Relaxed structures: TiRu2Pt2Al3

In TiRu2Pt2Al3, one Ru atom in 8 (next to 4 Al, 1 Pt, 5 Ru and 4 Ti) was replaced by Mn, Ni or Au. All runs used one cell of 32 atoms, in which the atoms and the lattice relaxed.

TiRu2Pt2Al3 (P4mm), relaxed in r2SCAN+SOC:
{"group": "P4mm", "cell": {"a": 3.096, "c": 11.757}, "sites": [["Al", "1a", 0, 0, 0.0029], ["Al", "1a", 0, 0, 0.2602], ["Al", "1a", 0, 0, 0.4922], ["Pt", "1b", 0.5, 0.5, 0.1253], ["Pt", "1b", 0.5, 0.5, 0.8792], ["Ru", "1b", 0.5, 0.5, 0.374], ["Ru", "1b", 0.5, 0.5, 0.6261], ["Ti", "1a", 0, 0, 0.74]]}

TiRu2Pt2Al3 (P4mm), relaxed in HSE06:
{"group": "P4mm", "cell": {"a": 3.088, "c": 11.741}, "sites": [["Al", "1a", 0, 0, 0.0024], ["Al", "1a", 0, 0, 0.2617], ["Al", "1a", 0, 0, 0.4922], ["Pt", "1b", 0.5, 0.5, 0.125], ["Pt", "1b", 0.5, 0.5, 0.8789], ["Ru", "1b", 0.5, 0.5, 0.3737], ["Ru", "1b", 0.5, 0.5, 0.6267], ["Ti", "1a", 0, 0, 0.7394]]}

TiRu2Pt2Al3 (P4mm), relaxed in HSEsol:
{"group": "P4mm", "cell": {"a": 3.07, "c": 11.665}, "sites": [["Al", "1a", 0, 0, 0.0023], ["Al", "1a", 0, 0, 0.2615], ["Al", "1a", 0, 0, 0.4924], ["Pt", "1b", 0.5, 0.5, 0.1249], ["Pt", "1b", 0.5, 0.5, 0.8787], ["Ru", "1b", 0.5, 0.5, 0.3738], ["Ru", "1b", 0.5, 0.5, 0.6269], ["Ti", "1a", 0, 0, 0.7395]]}

Mn substituting for Ru (next to 4 Al, 1 Pt, 5 Ru and 4 Ti) in TiRu2Pt2Al3 (P4mm), 1 in 8, relaxed in r2SCAN:
{"group": "I4mm", "cell": {"a": 6.168, "c": 23.575}, "sites": [["Al", "8c", 0.2459, 0.2459, 0.5029], ["Al", "8c", 0.2489, 0.2489, 0.1192], ["Al", "8c", 0.2492, 0.2492, 0.7488], ["Mn", "2a", 0, 0, 0.4351], ["Pt", "2a", 0, 0, 0.1874], ["Pt", "2a", 0, 0, 0.3106], ["Pt", "2a", 0, 0, 0.6874], ["Pt", "2a", 0, 0, 0.811], ["Pt", "4b", 0, 0.5, 0.187], ["Pt", "4b", 0, 0.5, 0.3104], ["Ru", "2a", 0, 0, 0.0622], ["Ru", "2a", 0, 0, 0.5632], ["Ru", "2a", 0, 0, 0.9378], ["Ru", "4b", 0, 0.5, 0.0626], ["Ru", "4b", 0, 0.5, 0.4374], ["Ti", "8c", 0.2463, 0.2463, 0.3816]]}

Mn substituting for Ru (next to 4 Al, 1 Pt, 5 Ru and 4 Ti) in TiRu2Pt2Al3 (P4mm), 1 in 8, relaxed in PBEsol:
{"group": "I4mm", "cell": {"a": 6.151, "c": 23.471}, "sites": [["Al", "8c", 0.2466, 0.2466, 0.5027], ["Al", "8c", 0.2491, 0.2491, 0.1192], ["Al", "8c", 0.2492, 0.2492, 0.7491], ["Mn", "2a", 0, 0, 0.4345], ["Pt", "2a", 0, 0, 0.1874], ["Pt", "2a", 0, 0, 0.3106], ["Pt", "2a", 0, 0, 0.6872], ["Pt", "2a", 0, 0, 0.8113], ["Pt", "4b", 0, 0.5, 0.1871], ["Pt", "4b", 0, 0.5, 0.3108], ["Ru", "2a", 0, 0, 0.0621], ["Ru", "2a", 0, 0, 0.5626], ["Ru", "2a", 0, 0, 0.9376], ["Ru", "4b", 0, 0.5, 0.0624], ["Ru", "4b", 0, 0.5, 0.4374], ["Ti", "8c", 0.2459, 0.2459, 0.3818]]}

Mn substituting for Ru (next to 4 Al, 1 Pt, 5 Ru and 4 Ti) in TiRu2Pt2Al3 (P4mm), 1 in 8, relaxed in HSE06:
{"group": "I4mm", "cell": {"a": 6.152, "c": 23.534}, "sites": [["Al", "8c", 0.245, 0.245, 0.5028], ["Al", "8c", 0.2487, 0.2487, 0.1187], ["Al", "8c", 0.2492, 0.2492, 0.7489], ["Mn", "2a", 0, 0, 0.4356], ["Pt", "2a", 0, 0, 0.1877], ["Pt", "2a", 0, 0, 0.311], ["Pt", "2a", 0, 0, 0.688], ["Pt", "2a", 0, 0, 0.8114], ["Pt", "4b", 0, 0.5, 0.1872], ["Pt", "4b", 0, 0.5, 0.3103], ["Ru", "2a", 0, 0, 0.0623], ["Ru", "2a", 0, 0, 0.564], ["Ru", "2a", 0, 0, 0.9375], ["Ru", "4b", 0, 0.5, 0.0627], ["Ru", "4b", 0, 0.5, 0.4369], ["Ti", "8c", 0.2466, 0.2466, 0.3817]]}

Mn substituting for Ru (next to 4 Al, 1 Pt, 5 Ru and 4 Ti) in TiRu2Pt2Al3 (P4mm), 1 in 8, relaxed in HSEsol:
{"group": "I4mm", "cell": {"a": 6.113, "c": 23.384}, "sites": [["Al", "8c", 0.2451, 0.2451, 0.5028], ["Al", "8c", 0.2487, 0.2487, 0.1187], ["Al", "8c", 0.2492, 0.2492, 0.7489], ["Mn", "2a", 0, 0, 0.4353], ["Pt", "2a", 0, 0, 0.1877], ["Pt", "2a", 0, 0, 0.311], ["Pt", "2a", 0, 0, 0.6879], ["Pt", "2a", 0, 0, 0.8115], ["Pt", "4b", 0, 0.5, 0.1872], ["Pt", "4b", 0, 0.5, 0.3105], ["Ru", "2a", 0, 0, 0.0622], ["Ru", "2a", 0, 0, 0.5638], ["Ru", "2a", 0, 0, 0.9374], ["Ru", "4b", 0, 0.5, 0.0627], ["Ru", "4b", 0, 0.5, 0.4369], ["Ti", "8c", 0.2464, 0.2464, 0.3817]]}

Ni substituting for Ru (next to 4 Al, 1 Pt, 5 Ru and 4 Ti) in TiRu2Pt2Al3 (P4mm), 1 in 8, relaxed in r2SCAN:
{"group": "I4mm", "cell": {"a": 6.196, "c": 23.421}, "sites": [["Al", "8c", 0.2489, 0.2489, 0.0035], ["Al", "8c", 0.2494, 0.2494, 0.7487], ["Al", "8c", 0.2499, 0.2499, 0.1201], ["Ni", "2a", 0, 0, 0.4406], ["Pt", "2a", 0, 0, 0.1884], ["Pt", "2a", 0, 0, 0.3146], ["Pt", "2a", 0, 0, 0.6869], ["Pt", "2a", 0, 0, 0.8116], ["Pt", "4b", 0, 0.5, 0.1867], ["Pt", "4b", 0, 0.5, 0.3093], ["Ru", "2a", 0, 0, 0.0631], ["Ru", "2a", 0, 0, 0.5619], ["Ru", "2a", 0, 0, 0.9371], ["Ru", "4b", 0, 0.5, 0.0621], ["Ru", "4b", 0, 0.5, 0.4358], ["Ti", "8c", 0.249, 0.249, 0.3796]]}

Ni substituting for Ru (next to 4 Al, 1 Pt, 5 Ru and 4 Ti) in TiRu2Pt2Al3 (P4mm), 1 in 8, relaxed in PBEsol:
{"group": "I4mm", "cell": {"a": 6.179, "c": 23.321}, "sites": [["Al", "8c", 0.2495, 0.2495, 0.749], ["Al", "8c", 0.2495, 0.2495, 0.0032], ["Al", "8c", 0.2497, 0.2497, 0.1201], ["Ni", "2a", 0, 0, 0.4401], ["Pt", "2a", 0, 0, 0.1883], ["Pt", "2a", 0, 0, 0.3146], ["Pt", "2a", 0, 0, 0.6869], ["Pt", "2a", 0, 0, 0.8118], ["Pt", "4b", 0, 0.5, 0.1868], ["Pt", "4b", 0, 0.5, 0.3097], ["Ru", "2a", 0, 0, 0.0627], ["Ru", "2a", 0, 0, 0.5618], ["Ru", "2a", 0, 0, 0.937], ["Ru", "4b", 0, 0.5, 0.0619], ["Ru", "4b", 0, 0.5, 0.4358], ["Ti", "8c", 0.2491, 0.2491, 0.3798]]}

Ni substituting for Ru (next to 4 Al, 1 Pt, 5 Ru and 4 Ti) in TiRu2Pt2Al3 (P4mm), 1 in 8, relaxed in HSE06:
{"group": "I4mm", "cell": {"a": 6.183, "c": 23.355}, "sites": [["Al", "8c", 0.2474, 0.2474, 0.0037], ["Al", "8c", 0.2494, 0.2494, 0.7488], ["Al", "8c", 0.2499, 0.2499, 0.6197], ["Ni", "2a", 0, 0, 0.44], ["Pt", "2a", 0, 0, 0.1888], ["Pt", "2a", 0, 0, 0.3148], ["Pt", "2a", 0, 0, 0.6869], ["Pt", "2a", 0, 0, 0.8116], ["Pt", "4b", 0, 0.5, 0.1869], ["Pt", "4b", 0, 0.5, 0.3095], ["Ru", "2a", 0, 0, 0.0635], ["Ru", "2a", 0, 0, 0.5616], ["Ru", "2a", 0, 0, 0.9367], ["Ru", "4b", 0, 0.5, 0.0623], ["Ru", "4b", 0, 0.5, 0.4355], ["Ti", "8c", 0.2491, 0.2491, 0.3797]]}

Ni substituting for Ru (next to 4 Al, 1 Pt, 5 Ru and 4 Ti) in TiRu2Pt2Al3 (P4mm), 1 in 8, relaxed in HSEsol:
{"group": "I4mm", "cell": {"a": 6.144, "c": 23.206}, "sites": [["Al", "8c", 0.248, 0.248, 0.0035], ["Al", "8c", 0.2494, 0.2494, 0.7489], ["Al", "8c", 0.25, 0.25, 0.1198], ["Ni", "2a", 0, 0, 0.4397], ["Pt", "2a", 0, 0, 0.1887], ["Pt", "2a", 0, 0, 0.315], ["Pt", "2a", 0, 0, 0.6869], ["Pt", "2a", 0, 0, 0.8117], ["Pt", "4b", 0, 0.5, 0.187], ["Pt", "4b", 0, 0.5, 0.3097], ["Ru", "2a", 0, 0, 0.0633], ["Ru", "2a", 0, 0, 0.5617], ["Ru", "2a", 0, 0, 0.9367], ["Ru", "4b", 0, 0.5, 0.0622], ["Ru", "4b", 0, 0.5, 0.4355], ["Ti", "8c", 0.2491, 0.2491, 0.3797]]}

Au substituting for Ru (next to 4 Al, 1 Pt, 5 Ru and 4 Ti) in TiRu2Pt2Al3 (P4mm), 1 in 8, relaxed in r2SCAN:
{"group": "I4mm", "cell": {"a": 6.2, "c": 23.747}, "sites": [["Al", "8c", 0.2408, 0.2408, 0.0054], ["Al", "8c", 0.2494, 0.2494, 0.6209], ["Al", "8c", 0.2497, 0.2497, 0.7479], ["Au", "2a", 0, 0, 0.448], ["Pt", "2a", 0, 0, 0.1855], ["Pt", "2a", 0, 0, 0.308], ["Pt", "2a", 0, 0, 0.6885], ["Pt", "2a", 0, 0, 0.8116], ["Pt", "4b", 0, 0.5, 0.1865], ["Pt", "4b", 0, 0.5, 0.3087], ["Ru", "2a", 0, 0, 0.0641], ["Ru", "2a", 0, 0, 0.5655], ["Ru", "2a", 0, 0, 0.9361], ["Ru", "4b", 0, 0.5, 0.0627], ["Ru", "4b", 0, 0.5, 0.4347], ["Ti", "8c", 0.2493, 0.2493, 0.3776]]}

Au substituting for Ru (next to 4 Al, 1 Pt, 5 Ru and 4 Ti) in TiRu2Pt2Al3 (P4mm), 1 in 8, relaxed in PBEsol:
{"group": "I4mm", "cell": {"a": 6.198, "c": 23.529}, "sites": [["Al", "8c", 0.2414, 0.2414, 0.0049], ["Al", "8c", 0.2491, 0.2491, 0.621], ["Al", "8c", 0.25, 0.25, 0.7483], ["Au", "2a", 0, 0, 0.4459], ["Pt", "2a", 0, 0, 0.1867], ["Pt", "2a", 0, 0, 0.3105], ["Pt", "2a", 0, 0, 0.6879], ["Pt", "2a", 0, 0, 0.811], ["Pt", "4b", 0, 0.5, 0.1867], ["Pt", "4b", 0, 0.5, 0.3089], ["Ru", "2a", 0, 0, 0.0642], ["Ru", "2a", 0, 0, 0.5645], ["Ru", "2a", 0, 0, 0.9361], ["Ru", "4b", 0, 0.5, 0.0625], ["Ru", "4b", 0, 0.5, 0.4347], ["Ti", "8c", 0.2485, 0.2485, 0.8776]]}

Au substituting for Ru (next to 4 Al, 1 Pt, 5 Ru and 4 Ti) in TiRu2Pt2Al3 (P4mm), 1 in 8, relaxed in r2SCAN+SOC:
{"group": "I4mm", "cell": {"a": 6.193, "c": 23.762}, "sites": [["Al", "8c", 0.241, 0.241, 0.0054], ["Al", "8c", 0.2495, 0.2495, 0.6209], ["Al", "8c", 0.2496, 0.2496, 0.7478], ["Au", "2a", 0, 0, 0.4484], ["Pt", "2a", 0, 0, 0.1853], ["Pt", "2a", 0, 0, 0.3071], ["Pt", "2a", 0, 0, 0.6886], ["Pt", "2a", 0, 0, 0.8116], ["Pt", "4b", 0, 0.5, 0.1866], ["Pt", "4b", 0, 0.5, 0.3089], ["Ru", "2a", 0, 0, 0.0641], ["Ru", "2a", 0, 0, 0.5657], ["Ru", "2a", 0, 0, 0.9361], ["Ru", "4b", 0, 0.5, 0.0628], ["Ru", "4b", 0, 0.5, 0.4349], ["Ti", "8c", 0.2487, 0.2487, 0.3776]]}

Au substituting for Ru (next to 4 Al, 1 Pt, 5 Ru and 4 Ti) in TiRu2Pt2Al3 (P4mm), 1 in 8, relaxed in HSE06:
{"group": "I4mm", "cell": {"a": 6.211, "c": 23.502}, "sites": [["Al", "8c", 0.2399, 0.2399, 0.0053], ["Al", "8c", 0.2485, 0.2485, 0.6207], ["Al", "8c", 0.2499, 0.2499, 0.748], ["Au", "2a", 0, 0, 0.4455], ["Pt", "2a", 0, 0, 0.1877], ["Pt", "2a", 0, 0, 0.3122], ["Pt", "2a", 0, 0, 0.6879], ["Pt", "2a", 0, 0, 0.811], ["Pt", "4b", 0, 0.5, 0.1869], ["Pt", "4b", 0, 0.5, 0.3088], ["Ru", "2a", 0, 0, 0.0649], ["Ru", "2a", 0, 0, 0.5643], ["Ru", "2a", 0, 0, 0.936], ["Ru", "4b", 0, 0.5, 0.0629], ["Ru", "4b", 0, 0.5, 0.4341], ["Ti", "8c", 0.248, 0.248, 0.8772]]}
